Relaxed structures: NaAg2

In NaAg2, every Ag atom was replaced by Cd, Au or Hg. Each began in the structure of NaAg2, and the atoms and the lattice relaxed within its symmetry.

NaAg2 (Fd-3m), relaxed in PBE (SIESTA):
{"group": "Fd-3m", "origin": 2, "cell": {"a": 8.059}, "sites": [["Ag", "16d", 0, 0, 0.5], ["Na", "8a", 0.125, 0.125, 0.125]]}

NaCd2 (Fd-3m), relaxed in PBEsol (VASP):
{"group": "Fd-3m", "origin": 2, "cell": {"a": 8.3}, "sites": [["Cd", "16d", 0, 0, 0.5], ["Na", "8a", 0.125, 0.125, 0.125]]}

NaCd2 (Fd-3m), relaxed in PBE (SIESTA):
{"group": "Fd-3m", "origin": 2, "cell": {"a": 8.488}, "sites": [["Cd", "16d", 0, 0, 0.5], ["Na", "8a", 0.125, 0.125, 0.125]]}

NaHg2 (Fd-3m), unstable to distortion according to a learned potential, relaxed in r2SCAN (GPAW):
{"group": "Fd-3m", "origin": 2, "cell": {"a": 8.546}, "sites": [["Hg", "16d", 0, 0, 0.5], ["Na", "8a", 0.125, 0.125, 0.125]]}

NaHg2 (Fd-3m), held on the lattice of NaAg2, relaxed in PBE (SIESTA):
{"group": "Fd-3m", "origin": 2, "cell": {"a": 8.058}, "sites": [["Hg", "16d", 0, 0, 0.5], ["Na", "8a", 0.125, 0.125, 0.125]]}
